Relaxed structures: VOCl

In a sheet of VOCl, every V atom was replaced by Al, Ti or Fe. Each began in the structure of VOCl, and the atoms and the in-plane lattice relaxed within its symmetry.

A sheet of AlOCl, relaxed in r2SCAN (VASP):
6
Lattice="3.1425 0 0 0 3.6184 0 0 0 17.7302" pbc="T T F"
Cl 1.571 1.809 6.371
Al 0 1.809 8.043
O 0 0 8.48
O 1.571 1.809 9.25
Al 1.571 0 9.687
Cl 0 0 11.359

A sheet of TiOCl, unstable to distortion according to a learned potential, relaxed in r2SCAN (VASP):
6
Lattice="3.2591 0 0 0 4.0133 0 0 0 18.0463" pbc="T T F"
Cl 1.63 2.007 6.552
Ti 0 2.007 8.339
O 0 0 8.448
O 1.63 2.007 9.598
Ti 1.63 0 9.707
Cl 0 0 11.494

A sheet of FeOCl, spin-polarized, not the ground state, relaxed in r2SCAN (VASP):
6
Lattice="3.2757 0 0 0 3.8514 0 0 0 17.9877" pbc="T T F"
Cl 1.638 1.926 6.385
Fe 0 1.926 8.104
O 0 0 8.605
O 1.638 1.926 9.383
Fe 1.638 0 9.883
Cl 0 0 11.603

A sheet of AlOCl, held on the lattice of VOCl, relaxed in r2SCAN (VASP):
6
Lattice="3.3282 0 0 0 3.761 0 0 0 18.1396" pbc="T T F"
Cl 1.664 1.88 6.635
Al 0 1.88 8.285
O 0 0 8.699
O 1.664 1.88 9.441
Al 1.664 0 9.854
Cl 0 0 11.504
